Cs2RbK2LiBi2 (R3m)

Cs2RbK2LiBi2 was built from Rb3K2AgSb2 (R-3m) by replacing Ag by Li, then replacing Sb by Bi, then replacing 66.7% of the Rb by Cs in an ordered pattern.

The geometry is from HSE06 (420 eV cutoff) under symmetry constraints. Single-point runs followed with the hybrid DD-r2SCANH. Values from r2SCAN and the machine-learned potential MACE-MPA-0 follow a separate relaxation.

Computing times, on virtual CPUs of a shared AMD EPYC server
Method | k-points | One run
HSE06 | 5×5×5 | 54 s on 6 CPUs
r2SCAN | 5×5×5 | 76 s on 1 CPU
DD-r2SCANH | 3×3×3 | 71 s on 2 CPUs
MACE-MPA-0 | n/a | under 1 s on 1 CPU
One run is the wall time to compute the 8-atom cell from scratch, at fixed geometry with those k-points, plus any analysis of its bands, orbitals and charges, which differs between methods. One run of DD-r2SCANH leaves out the run for its permittivity.

Spin-orbit coupling is left out of the properties listed below, though the crystal holds Bi. DD-r2SCANH is a dielectric-dependent global hybrid on r2SCAN, whose share of exact exchange is 1/ε∞. By the cell's electronic permittivity in r2SCAN, 1/ε∞ is 15.1%.

Trigonal, R3m (No. 160, hexagonal axes), with a = 6.337 Å, c = 30.263 Å
K 3a (0, 0, 0.7163), 3a (0, 0, 0.2846)
Cs 3a (0, 0, 0.9983), 3a (0, 0, 0.8639)
Rb 3a (0, 0, 0.1295)
Li 3a (0, 0, 0.5025)
Bi 3a (0, 0, 0.5919), 3a (0, 0, 0.4130)

Property | HSE06 | r2SCAN | MACE-MPA-0 | DD-r2SCANH
Band gap (eV) | 0.80 | 0.84 | n/a | 1.31
Formation energy (eV/atom) | −0.454 | −0.541 | −0.378 | n/a
Volume per atom (Å³) | 43.85 | 43.42 | 43.75 | n/a
Bulk modulus (GPa) | 11 | 11 | 12 | n/a
Harmonic-mean electron mass (m_e) | 0.129 | 0.147 | n/a | n/a
Harmonic-mean hole mass (m_e) | 1.08 | n/a | n/a | n/a
Shear modulus (GPa) | 6 | 6 | 5 | n/a
Debye temperature from elasticity (K) | 111 | 113 | 110 | n/a

In HSE06 the gap is indirect. PBEsol in a DFT program disagrees on the band gap, giving 0.42 eV.

At 0 K, PBEsol in a DFT program finds no imaginary vibration at the zone centre.